Relaxed structures: BaSrTi2O6

The amount of P in BaSrTi2O6 was varied, by putting it in place of one O atom (site 3 of 4) in cells of 20 and 10 atoms. In each cell the atoms and the lattice relaxed.

P substituting for O (site 3 of 4) in BaSrTi2O6 (Cm), 8.33% P, spin-polarized, relaxed in PBEsol (VASP):
20
Lattice="-4.1075 -4.3346 -3.8853 -4.0488 4.2727 -3.8852 4.0667 -4.2726 -3.866" pbc="T T T"
Ti -2.229 -6.26 -9.707
O -4.013 -2.452 -9.711
Ti -2.175 -2.376 -9.706
O -1.968 -6.345 -7.757
Sr -0.227 -4.442 -7.838
O -1.932 -2.205 -7.8
O -6.026 -2.073 -7.789
Ba -4.032 -4.358 -7.713
Sr -4.285 -0.169 -7.7
P 1.854 -4.273 -5.821
O -1.867 -4.072 -5.83
Ti -2.076 -2.228 -5.831
O -3.911 -2.053 -5.835
O 0.068 -1.814 -5.826
O -5.956 -0.047 -5.84
O -2.059 0.025 -5.831
Ti -2.115 1.827 -5.831
O -3.921 2.001 -5.835
Ba -4.041 -4.358 -3.958
O -1.941 -2.205 -3.86

P substituting for O (site 3 of 4) in BaSrTi2O6 (Cm), 16.7% P, spin-polarized, relaxed in PBEsol (VASP):
10
Lattice="-0.0039 0 4.979 3.6821 -4.2969 0.0117 3.6821 4.2969 0.0117" pbc="T T T"
Ba 7.317 0 0.333
Sr 3.607 0 0.393
O 3.686 -2.213 2.219
O 1.887 0 2.194
O 3.686 2.213 2.219
Ti 1.902 -1.85 2.794
P 5.355 0 2.767
Ti 1.902 1.85 2.794
O 1.962 -1.666 4.544
O 1.962 1.666 4.544
